Relaxed structures: In2GaAlO6

One point defect at a time was put into In2GaAlO6: In-on-Al antisite; Al-on-Ga antisite. The perfect cell has 40 atoms. Its lattice was held, and the atoms relaxed.

A neutral In-on-Al antisite in In2GaAlO6 (R3), 40-atom cell, relaxed in PBE (VASP):
{"group": "R3", "cell": {"a": 10.53, "c": 13.796}, "sites": [["Al", "9b", 0.0009, 0.5007, 0.3515], ["Ga", "3a", 0, 0, 0.8538], ["Ga", "9b", 0.1657, 0.8312, 0.1888], ["In", "3a", 0, 0, 0.1308], ["In", "3a", 0, 0, 0.3553], ["In", "3a", 0, 0, 0.6365], ["In", "9b", 0.0071, 0.5039, 0.636], ["In", "9b", 0.1688, 0.3399, 0.4682], ["O", "9b", 0.0026, 0.3112, 0.0823], ["O", "9b", 0.0109, 0.698, 0.5922], ["O", "9b", 0.0129, 0.1976, 0.5875], ["O", "9b", 0.0152, 0.162, 0.2484], ["O", "9b", 0.028, 0.8644, 0.7537], ["O", "9b", 0.1427, 0.6674, 0.7524], ["O", "9b", 0.1741, 0.6971, 0.0911], ["O", "9b", 0.1769, 0.0342, 0.9225]]}

A neutral Al-on-Ga antisite in In2GaAlO6 (R3), 40-atom cell, relaxed in PBE (VASP):
{"group": "R3", "cell": {"a": 10.53, "c": 13.796}, "sites": [["Al", "3a", 0, 0, 0.3511], ["Al", "3a", 0, 0, 0.852], ["Al", "9b", 0.0008, 0.5009, 0.3513], ["Ga", "9b", 0, 0.5002, 0.8544], ["In", "3a", 0, 0, 0.1328], ["In", "3a", 0, 0, 0.6352], ["In", "9b", 0.0025, 0.5007, 0.6352], ["In", "9b", 0.1674, 0.8324, 0.4665], ["O", "9b", 0.0022, 0.8073, 0.0865], ["O", "9b", 0.0027, 0.3079, 0.0853], ["O", "9b", 0.011, 0.6993, 0.5904], ["O", "9b", 0.0119, 0.1996, 0.5893], ["O", "9b", 0.0197, 0.1555, 0.2556], ["O", "9b", 0.0265, 0.8655, 0.7551], ["O", "9b", 0.1698, 0.1424, 0.4194], ["O", "9b", 0.1713, 0.0314, 0.9207]]}
